RbYBiH (R3m)

This crystal was modelled from RbInBiH (R3m) by replacing In by Y.

The geometry is from r2SCAN (VASP, 520 eV cutoff) under symmetry constraints. Values from the hybrid HSE06 (VASP), PBEsol (VASP) and the machine-learned potential PET-OMAD-S follow a separate relaxation.

Computing times, on virtual CPUs of a shared Intel Xeon server
Method | k-points | One run
r2SCAN (VASP) | 7×7×7 | not given
r2SCAN (GPAW) | 7×7×7 | 2.9 min on 6 CPUs
PBEsol (VASP) | 7×7×7 | not given
MS2 (GPAW) | 7×7×7 | 4.2 min on 6 CPUs
TASK (GPAW) | 7×7×7 | 3.7 min on 2 CPUs
HSE12s (VASP) | 4×4×4 | not given
HSE06 (VASP) | 4×4×4 | not given
PET-OMAD-S | n/a | under 1 s on 1 CPU
One run is the wall time to compute the 4-atom cell from scratch, at fixed geometry with those k-points, plus any analysis of its bands, orbitals and charges, which differs between methods. Semilocal runs correct the energies, forces and stresses of HSE12s (VASP) and HSE06 (VASP) for a coarse k-mesh, and a single run's time leaves them out.

Spin-orbit coupling is left out of the properties listed below, though the crystal holds Bi. The HSE06 k-mesh is coarse, which can put its gap about 0.05 eV off.

The crystal is trigonal (R3m). Its primitive cell in extended XYZ format, in Å:
4
Lattice="2.4833 4.3012 0 -2.4833 4.3012 0 0 -2.8675 7.0411" pbc="T T T"
H 0 2.867 5.916
Rb 0 0 0.154
Y 0 2.867 3.835
Bi 0 5.735 2.873

Rb has 3 H at 3.14 Å.

Property | Method and value
Band gap (eV) | r2SCAN gives 1.95, HSE06 gives 2.33, PBEsol gives 1.63
Formation energy (eV/atom) | r2SCAN gives −0.571, HSE06 gives −0.529, PBEsol gives −0.389, PET-OMAD-S gives −0.407
Volume per atom (Å³) | r2SCAN gives 37.60, HSE06 gives 37.68, PBEsol gives 36.07, PET-OMAD-S gives 36.12
Mean static permittivity | PBEsol gives 9.0
Bulk modulus (GPa) | r2SCAN gives 17, PBEsol gives 17, PET-OMAD-S gives 15
Long-wavelength refractive index | PBEsol gives 2.37
Shear modulus (GPa) | r2SCAN gives 7, PBEsol gives 6, PET-OMAD-S gives 8
Debye temperature from elasticity (K) | r2SCAN gives 125, PBEsol gives 118, PET-OMAD-S gives 131
Highest TO phonon at Γ (cm⁻¹) | PBEsol gives 1203, PET-OMAD-S gives 1171

In r2SCAN the gap is direct; the valence edge is mainly Bi p and Y d; the conduction edge is mainly Y d.

At 0 K, PBEsol finds no imaginary vibration at the zone centre.